Relaxed structures: TlI

One point defect at a time was put into strained TlI: I vacancy; Tl vacancy; I interstitial. The perfect cell has 32 atoms. Its lattice was held, and the atoms relaxed.

TlI (I4/mmm), under +1% of biaxial strain in the (001) plane, relaxed in PBE:
{"group": "I4/mmm", "cell": {"a": 5.089, "c": 7.107}, "sites": [["I", "2b", 0, 0, 0.5], ["Tl", "2a", 0, 0, 0]]}

A neutral I vacancy in TlI (I4/mmm), under +1% of biaxial strain in the (001) plane, 32-atom cell, relaxed in PBE:
{"group": "I4/mmm", "cell": {"a": 14.394, "c": 14.213}, "sites": [["I", "2b", 0, 0, 0.5], ["I", "4c", 0, 0.5, 0], ["I", "8h", 0.2494, 0.2494, 0], ["I", "16n", 0, 0.2493, 0.2495], ["Tl", "4d", 0, 0.5, 0.25], ["Tl", "4e", 0, 0, 0.2565], ["Tl", "8f", 0.25, 0.25, 0.25], ["Tl", "8i", 0, 0.2584, 0], ["Tl", "8j", 0, 0.2498, 0.5]]}

A neutral Tl vacancy in TlI (I4/mmm), under +1% of biaxial strain in the (001) plane, 32-atom cell, relaxed in PBE:
{"group": "I4/mmm", "cell": {"a": 14.394, "c": 14.213}, "sites": [["I", "4d", 0, 0.5, 0.25], ["I", "4e", 0, 0, 0.2521], ["I", "8f", 0.25, 0.25, 0.25], ["I", "8i", 0, 0.2569, 0], ["I", "8j", 0, 0.2503, 0.5], ["Tl", "2b", 0, 0, 0.5], ["Tl", "4c", 0, 0.5, 0], ["Tl", "8h", 0.2461, 0.2461, 0], ["Tl", "16n", 0, 0.2455, 0.2466]]}

A neutral I interstitial in TlI (I4/mmm), under +1% of biaxial strain in the (001) plane, 32-atom cell, spin-polarized, relaxed in PBE:
{"group": "I-42m", "cell": {"a": 14.394, "c": 14.213}, "sites": [["I", "2a", 0, 0, 0], ["I", "8i", 0.1178, 0.1178, 0.6304], ["I", "8i", 0.1509, 0.1509, 0.1452], ["I", "16j", 0.1182, 0.3716, 0.8814], ["Tl", "8i", 0.1293, 0.1293, 0.3807], ["Tl", "8i", 0.1356, 0.1356, 0.871], ["Tl", "16j", 0.1172, 0.3691, 0.6302]]}
